Relaxed structures: ZrBi

One point defect at a time was put into ZrBi: Zr vacancy; C interstitial; N interstitial. The perfect cell has 32 atoms. Its lattice was held, and the atoms relaxed.

A neutral Zr vacancy in ZrBi (P213), 32-atom cell, relaxed in r2SCAN:
{"group": "R3", "cell": {"a": 16.439, "c": 10.067}, "sites": [["Bi", "3a", 0, 0, 0.402], ["Bi", "9b", 0.0521, 0.8596, 0.1975], ["Bi", "9b", 0.0535, 0.3552, 0.1994], ["Bi", "9b", 0.1354, 0.1139, 0.8655], ["Bi", "9b", 0.145, 0.6978, 0.1977], ["Bi", "9b", 0.1667, 0.8318, 0.7394], ["Zr", "9b", 0.0101, 0.6298, 0.6294], ["Zr", "9b", 0.0111, 0.1295, 0.632], ["Zr", "9b", 0.0359, 0.2166, 0.9618], ["Zr", "9b", 0.1662, 0.8327, 0.4398], ["Zr", "9b", 0.1763, 0.4623, 0.9679]]}

A neutral Zr vacancy in ZrBi (P213), 32-atom cell, relaxed in PBEsol:
{"group": "R3", "cell": {"a": 16.265, "c": 9.96}, "sites": [["Bi", "3a", 0, 0, 0.4002], ["Bi", "9b", 0.0517, 0.8592, 0.1971], ["Bi", "9b", 0.0535, 0.3549, 0.1997], ["Bi", "9b", 0.1349, 0.1141, 0.8661], ["Bi", "9b", 0.1455, 0.698, 0.198], ["Bi", "9b", 0.1665, 0.832, 0.7387], ["Zr", "9b", 0.0102, 0.6298, 0.6297], ["Zr", "9b", 0.0113, 0.1294, 0.6318], ["Zr", "9b", 0.0357, 0.2169, 0.962], ["Zr", "9b", 0.1663, 0.8329, 0.44], ["Zr", "9b", 0.1764, 0.4621, 0.9678]]}

A neutral C interstitial in ZrBi (P213), 32-atom cell, relaxed in r2SCAN:
{"group": "R3", "cell": {"a": 16.439, "c": 10.067}, "sites": [["Bi", "3a", 0, 0, 0.3978], ["Bi", "9b", 0.0507, 0.3524, 0.1973], ["Bi", "9b", 0.0532, 0.8559, 0.2007], ["Bi", "9b", 0.1402, 0.1189, 0.8769], ["Bi", "9b", 0.1443, 0.6973, 0.2018], ["Bi", "9b", 0.1659, 0.8316, 0.7445], ["C", "3a", 0, 0, 0.6481], ["Zr", "3a", 0, 0, 0.1004], ["Zr", "9b", 0.008, 0.629, 0.636], ["Zr", "9b", 0.0139, 0.1334, 0.6333], ["Zr", "9b", 0.0341, 0.213, 0.9668], ["Zr", "9b", 0.1671, 0.8315, 0.4421], ["Zr", "9b", 0.1794, 0.4642, 0.9683]]}

A neutral C interstitial in ZrBi (P213), 32-atom cell, relaxed in PBEsol:
{"group": "R3", "cell": {"a": 16.265, "c": 9.96}, "sites": [["Bi", "3a", 0, 0, 0.3978], ["Bi", "9b", 0.0505, 0.3522, 0.1971], ["Bi", "9b", 0.0531, 0.8555, 0.2002], ["Bi", "9b", 0.1397, 0.1187, 0.8768], ["Bi", "9b", 0.1449, 0.6971, 0.2015], ["Bi", "9b", 0.1658, 0.8314, 0.743], ["C", "3a", 0, 0, 0.6634], ["Zr", "3a", 0, 0, 0.101], ["Zr", "9b", 0.008, 0.6291, 0.6358], ["Zr", "9b", 0.0142, 0.1335, 0.6331], ["Zr", "9b", 0.0344, 0.2134, 0.966], ["Zr", "9b", 0.1673, 0.8313, 0.441], ["Zr", "9b", 0.1795, 0.4643, 0.9679]]}

A neutral N interstitial in ZrBi (P213), 32-atom cell, relaxed in r2SCAN:
{"group": "R3", "cell": {"a": 16.439, "c": 10.067}, "sites": [["Bi", "3a", 0, 0, 0.3859], ["Bi", "9b", 0.0007, 0.5015, 0.4111], ["Bi", "9b", 0.0518, 0.3537, 0.1981], ["Bi", "9b", 0.0533, 0.8555, 0.1996], ["Bi", "9b", 0.1432, 0.1214, 0.8793], ["Bi", "9b", 0.1455, 0.6975, 0.2016], ["N", "3a", 0, 0, 0.6612], ["Zr", "3a", 0, 0, 0.0951], ["Zr", "9b", 0.0069, 0.6291, 0.636], ["Zr", "9b", 0.0138, 0.1289, 0.6343], ["Zr", "9b", 0.0335, 0.2128, 0.9675], ["Zr", "9b", 0.1668, 0.8321, 0.4419], ["Zr", "9b", 0.1787, 0.4636, 0.9663]]}

A neutral N interstitial in ZrBi (P213), 32-atom cell, relaxed in PBEsol:
{"group": "R3", "cell": {"a": 16.265, "c": 9.96}, "sites": [["Bi", "3a", 0, 0, 0.3882], ["Bi", "9b", 0.0004, 0.5015, 0.4101], ["Bi", "9b", 0.0512, 0.353, 0.1981], ["Bi", "9b", 0.053, 0.8553, 0.1998], ["Bi", "9b", 0.1426, 0.1211, 0.8784], ["Bi", "9b", 0.1456, 0.6977, 0.2016], ["N", "3a", 0, 0, 0.6644], ["Zr", "3a", 0, 0, 0.0957], ["Zr", "9b", 0.0074, 0.6292, 0.6359], ["Zr", "9b", 0.0138, 0.1297, 0.6343], ["Zr", "9b", 0.0338, 0.213, 0.967], ["Zr", "9b", 0.1668, 0.8323, 0.4417], ["Zr", "9b", 0.1789, 0.4637, 0.9667]]}
